Computed properties of La2Ag3Al (Fmmm)

The starting structure is a calculated one from the Alexandria database (agm003412848).

We optimised the atoms and lattice with plane-wave r2SCAN in our DFT code, keeping the symmetry. We then ran the hybrid HSE06 (our DFT code) on the result. For comparison we relaxed it with PBEsol (our DFT code) and the machine-learned potential PET-OMat-S.

Computing times, on virtual CPUs of a shared AMD EPYC server
Method | k-points | One run
r2SCAN (our DFT code) | 6×6×6 | 2.1 min on 1 CPU
r2SCAN (VASP) | 6×6×6 | not given
PBEsol (our DFT code) | 6×6×6 | 77 s on 1 CPU
MS-PBEl (VASP) | 6×6×6 | not given
r2SCAN+rVV10 (our DFT code) | 6×6×6 | 70 s on 1 CPU
HSE06 (our DFT code) | 6×6×6 | 62 s on 12 CPUs
PET-OMat-S | n/a | under 1 s on 1 CPU
One run is the wall time to compute the 12-atom cell from scratch, at fixed geometry with those k-points, plus any analysis of its bands, orbitals and charges, which differs between methods.

A machine-learned potential finds that this structure, once disturbed, distorts and gains at least 16 meV per atom. HSE06 tends to make a metal's bands too wide and its moments too large, so a GGA is often nearer to measurement. The density of states is a broadened average over interpolated bands, and can be 20% or more from the value at the Fermi level itself. The k-mesh alone can make changes of about 3% in the density of states, so its trend here is hardly resolved.

The crystal is orthorhombic (Fmmm). Its primitive cell in POSCAR format:
La2Ag3Al
1.0
8.334 4.7723 0
8.334 0 -3.6963
0 4.7723 -3.6963
Al Ag La
2 6 4
Direct
0.3339 0.3339 0.6661
0.6661 0.6661 0.3339
0.1711 0.1711 0.8289
0.8289 0.8289 0.1711
0.6564 0.1741 0.8259
0.3436 0.8259 0.1741
0.1741 0.6564 0.3436
0.8259 0.3436 0.6564
0.25 0.25 0.25
0.75 0.75 0.75
0.7606 0.2394 0.2394
0.2394 0.7606 0.7606

Formation energy (eV/atom): r2SCAN gives −0.327, PBEsol gives −0.313, PET-OMat-S gives −0.339
Volume per atom (Å³): r2SCAN gives 24.50, PBEsol gives 23.01, PET-OMat-S gives 24.49
Density of states within 0.4 eV of E_F (states/eV per atom): r2SCAN gives 0.76, HSE06 gives 0.65, PBEsol gives 0.74
Highest phonon at Γ (cm⁻¹): PBEsol gives 264, PET-OMat-S gives 244

It has no band gap in r2SCAN. It has none in HSE06 either.

At 0 K, PBEsol finds it unstable, with imaginary vibration at the zone centre (down to 53i cm⁻¹).